Relaxed structures: Na2GeS3

The amount of Ga in Na2GeS3 was varied, by putting it in place of one Ge atom in cells of 48 and 24 atoms. In each cell the atoms and the lattice relaxed.

Na2GeS3 (P21/c), relaxed in r2SCAN:
{"group": "P2_1/c", "cell": {"a": 6.878, "b": 15.348, "c": 5.818, "beta": 113.59}, "sites": [["Ge", "4e", 0.4503, 0.1708, 0.6461], ["Na", "4e", 0.0497, 0.1671, 0.0151], ["Na", "4e", 0.2805, 0.5312, 0.1647], ["S", "4e", 0.1151, 0.1436, 0.548], ["S", "4e", 0.326, 0.5671, 0.6722], ["S", "4e", 0.4804, 0.6925, 0.2003]]}

Ga substituting for Ge in Na2GeS3 (P21/c), 12.5% Ga, spin-polarized, relaxed in r2SCAN:
48
Lattice="4.5676 -0.0138 5.3216 -9.2798 -0.0587 5.3281 -2.4071 -15.3064 5.4086" pbc="T T T"
S -1.844 -2.242 2.49
Na -1.527 -5.154 2.639
Na 0.299 -0.463 3.595
S -5.189 -2.928 3.832
S 1.716 -2.9 3.832
Na -3.953 -8.195 4.505
Ge -5.129 -5.042 4.614
S -3.064 -5.509 5.146
Na -2.598 -2.647 5.333
Na -2.118 -12.716 5.41
S -1.668 -9.86 5.592
Ge 0.399 -10.35 6.128
Na -0.79 -7.22 6.253
S -0.477 -1.061 6.302
S -6.438 -4.699 6.448
S 0.492 -4.726 6.445
S -7.354 -1.006 6.371
S -5.436 -8.752 7.141
S 1.509 -8.749 7.102
Na -5.131 -14.857 7.288
Ge -6.266 -2.632 7.329
Ge 0.64 -2.641 7.286
S -4.179 -2.247 7.837
Na -3.883 -5.181 7.974
Na -3.266 -10.268 8.071
S -3.022 -13.176 8.189
Ge -7.747 -12.747 8.734
Ga -0.918 -12.708 8.739
S -8.601 -6.658 8.943
Na -1.996 -0.517 8.9
S -1.685 -6.629 8.956
S -7.6 -10.67 9.581
S -0.76 -10.586 9.56
S -6.627 -14.326 9.725
S 0.28 -14.299 9.817
Na -6.296 -8.205 9.841
Ge -7.485 -5.08 9.931
S -5.414 -5.518 10.458
Na -4.529 -12.706 10.678
Na -4.976 -2.608 10.686
S -4.077 -9.845 10.95
Ge -1.989 -10.312 11.412
Na -3.152 -7.212 11.573
S -8.84 -12.513 12.207
S -1.968 -12.459 12.151
Na -7.348 -14.855 12.403
Na -5.585 -10.248 13.429
S -5.271 -13.17 13.571

Ga substituting for Ge in Na2GeS3 (P21/c), 12.5% Ga, spin-polarized, relaxed in PBEsol:
48
Lattice="4.5351 -0.008 5.2945 -9.1468 -0.0101 5.2435 -2.3084 -15.3571 5.2943" pbc="T T T"
S -1.795 -2.234 2.429
Na -1.44 -5.108 2.578
Na 0.391 -0.422 3.539
S -5.181 -2.938 3.732
S 1.648 -2.932 3.747
Na -3.848 -8.167 4.403
Ge -5.042 -5.051 4.516
S -2.962 -5.476 5.044
Na -2.557 -2.605 5.228
Na -2.018 -12.789 5.384
S -1.638 -9.901 5.518
Ge 0.445 -10.347 6.048
Na -0.76 -7.25 6.161
S -7.291 -1.01 6.194
S -0.449 -1.02 6.222
S -6.346 -4.728 6.355
S 0.485 -4.73 6.371
S -5.299 -8.748 7.015
S 1.559 -8.721 6.996
Na -4.938 -14.884 7.09
Ge -6.187 -2.626 7.157
Ge 0.657 -2.631 7.186
S -4.1 -2.228 7.679
Na -3.747 -5.107 7.859
Na -3.173 -10.336 7.975
S -2.868 -13.198 8.152
Ge -7.577 -12.728 8.632
Ga -0.746 -12.767 8.708
S -8.457 -6.66 8.816
S -1.626 -6.659 8.848
Na -1.933 -0.458 8.778
S -7.423 -10.621 9.409
S -0.62 -10.597 9.442
S -6.465 -14.328 9.611
S 0.454 -14.386 9.671
Na -6.14 -8.142 9.709
Ge -7.348 -5.052 9.781
S -5.266 -5.452 10.316
Na -4.932 -2.517 10.484
Na -4.367 -12.756 10.584
S -3.98 -9.885 10.803
Ge -1.885 -10.326 11.277
Na -3.067 -7.242 11.426
S -1.787 -12.455 12.045
S -8.561 -12.445 12.059
Na -7.271 -14.893 12.323
Na -5.501 -10.29 13.258
S -5.13 -13.157 13.422

Ga substituting for Ge in Na2GeS3 (P21/c), 25% Ga, spin-polarized, relaxed in r2SCAN:
24
Lattice="-2.2816 0.0681 5.3427 6.8474 -0.0174 0.0598 -0.0404 15.3024 0.1805" pbc="T T T"
Na 0.123 2.65 0.191
S 0.64 5.495 0.392
Ge 2.73 5.003 0.857
Na 1.553 8.116 1.044
S 1.938 14.311 1.039
S 2.845 10.613 1.224
S 2.705 2.879 1.598
Na 4.214 0.533 1.876
S 3.84 6.568 1.897
Ge 3.016 12.704 2.038
S 5.095 13.103 2.563
Na 5.42 10.201 2.746
Na -0.874 5.113 2.894
S -0.671 2.183 3.049
Ga 1.453 2.662 3.554
Na 0.372 14.869 3.606
S 0.718 8.744 3.755
S 1.738 12.432 3.893
S 1.659 4.792 4.327
S 2.712 1.027 4.455
Na 3.014 7.185 4.629
Ge 1.841 10.33 4.716
S 3.912 9.901 5.245
Na 4.314 12.825 5.409

Ga substituting for Ge in Na2GeS3 (P21/c), 25% Ga, spin-polarized, relaxed in PBEsol:
24
Lattice="-2.2273 0.0577 5.2961 6.7576 -0.025 0.0906 -0.0554 15.3587 0.1417" pbc="T T T"
Na 0.135 2.653 0.173
S 0.597 5.496 0.347
Ge 2.695 5.015 0.806
Na 1.503 8.108 1.039
S 1.856 14.354 1.05
S 2.749 10.631 1.25
S 2.724 2.89 1.53
Na 4.179 0.499 1.86
S 3.804 6.585 1.856
Ge 2.94 12.737 2.036
S 5.025 13.133 2.558
Na 5.374 10.27 2.742
Na -0.876 5.079 2.831
S -0.618 2.189 3.002
Ga 1.517 2.662 3.524
Na 0.379 14.952 3.605
S 0.689 8.744 3.74
S 1.65 12.457 3.888
S 1.687 4.827 4.221
S 2.747 1.025 4.423
Na 3.004 7.239 4.578
Ge 1.805 10.351 4.695
S 3.887 9.942 5.218
Na 4.246 12.858 5.369
